Computed properties of Pb2Cd4ZnSe7 (R-3m)

This crystal was built from Pb2Cd4HgTe7 (R-3m; itself made from CdTe by substitution) by replacing Hg by Zn, then replacing Te by Se.

Method
The geometry is from PBE (420 eV cutoff) under symmetry constraints. Single-point runs followed with r2SCAN. Values from the machine-learned potential MACE-MPA-0 follow a separate relaxation.

Computing times, on virtual CPUs of a shared Intel Xeon (Granite Rapids) server
Method | k-points | One run
PBE | 10×10×10 | 3.5 min on 6 CPUs
r2SCAN | 10×10×10 | 2.7 min on 6 CPUs
MACE-MPA-0 | n/a | under 1 s on 1 CPU
One run is the wall time to compute the 14-atom cell from scratch, at fixed geometry with those k-points, plus any analysis of its bands, orbitals and charges, which differs between methods.

A machine-learned potential finds that this structure, once disturbed, distorts and gains at least 40 meV per atom. The density of states is a broadened average over interpolated bands, and can be 20% or more from the value at the Fermi level itself. The orbitals' densities at the program's own Fermi level add up to more than the PBE density of states. Two such values in three are over 10% too low, and some by half.

Structure
data_Pb2Cd4ZnSe7
_symmetry_space_group_name_H-M 'R-3m'
_symmetry_Int_Tables_number 166
_cell_length_a 4.103
_cell_length_b 4.103
_cell_length_c 71.024
_cell_angle_alpha 90
_cell_angle_beta 90
_cell_angle_gamma 120
loop_
_atom_site_label
_atom_site_fract_x
_atom_site_fract_y
_atom_site_fract_z
Cd1 0 0 0.423
Cd2 0 0 0.2897
Se1 0 0 0.2209
Se2 0 0 0.5
Se3 0 0 0.0671
Se4 0 0 0.3537
Zn1 0 0 0
Pb1 0 0 0.1395

Stability
At 0 K, MACE-MPA-0 finds it unstable, with imaginary vibration at the zone centre (down to 43i cm⁻¹).

Properties
Property | Method and value
Formation energy (eV/atom) | PBE gives −0.478, MACE-MPA-0 gives −0.481
Volume per atom (Å³) | PBE gives 24.65, MACE-MPA-0 gives 24.71
Density of states within 0.4 eV of E_F (states/eV per atom) | PBE gives 0.12, r2SCAN gives 0.07

It has no band gap in PBE, and the states at the Fermi level are mainly Se p and Cd s.